Relaxed structures: Co2SiGe

A uniaxial stress strained Co2SiGe along [100]. Positive strain is tensile. Indices refer to the conventional cell of the ordered crystal (Pmc21). The atoms and the rest of the lattice relaxed, so that the only stress is the imposed one.

Co2SiGe (Pmc21), -1.6% uniaxial strain along [100], relaxed in PBE (VASP):
{"group": "Pmc2_1", "cell": {"a": 2.996, "b": 6.111, "c": 5.403}, "sites": [["Co", "2a", 0, 0.0547, 0.5001], ["Co", "2b", 0.5, 0.4518, 0.4953], ["Ge", "2b", 0.5, 0.1898, 0.8095], ["Si", "2a", 0, 0.3135, 0.1951]]}

Co2SiGe (Pmc21), -0.8% uniaxial strain along [100], relaxed in PBE (VASP):
{"group": "Pmc2_1", "cell": {"a": 3.021, "b": 6.098, "c": 5.386}, "sites": [["Co", "2a", 0, 0.0543, 0.5005], ["Co", "2b", 0.5, 0.452, 0.495], ["Ge", "2b", 0.5, 0.1889, 0.8097], ["Si", "2a", 0, 0.3142, 0.1949]]}

Co2SiGe (Pmc21), +0.8% uniaxial strain along [100], relaxed in PBE (VASP):
{"group": "Pmc2_1", "cell": {"a": 3.069, "b": 6.068, "c": 5.358}, "sites": [["Co", "2a", 0, 0.0539, 0.5014], ["Co", "2b", 0.5, 0.4521, 0.4943], ["Ge", "2b", 0.5, 0.187, 0.8099], ["Si", "2a", 0, 0.3158, 0.1944]]}

Co2SiGe (Pmc21), +1.6% uniaxial strain along [100], relaxed in PBE (VASP):
{"group": "Pmc2_1", "cell": {"a": 3.094, "b": 6.052, "c": 5.344}, "sites": [["Co", "2a", 0, 0.0537, 0.5018], ["Co", "2b", 0.5, 0.4522, 0.494], ["Ge", "2b", 0.5, 0.186, 0.8101], ["Si", "2a", 0, 0.3167, 0.1941]]}

Co2SiGe (Pmc21), +1.6% uniaxial strain along [100], other dimensions held, relaxed in PBE (VASP):
{"group": "Pmc2_1", "cell": {"a": 3.094, "b": 6.083, "c": 5.372}, "sites": [["Co", "2a", 0, 0.0535, 0.5013], ["Co", "2b", 0.5, 0.4526, 0.4945], ["Ge", "2b", 0.5, 0.1864, 0.8096], ["Si", "2a", 0, 0.3164, 0.1947]]}
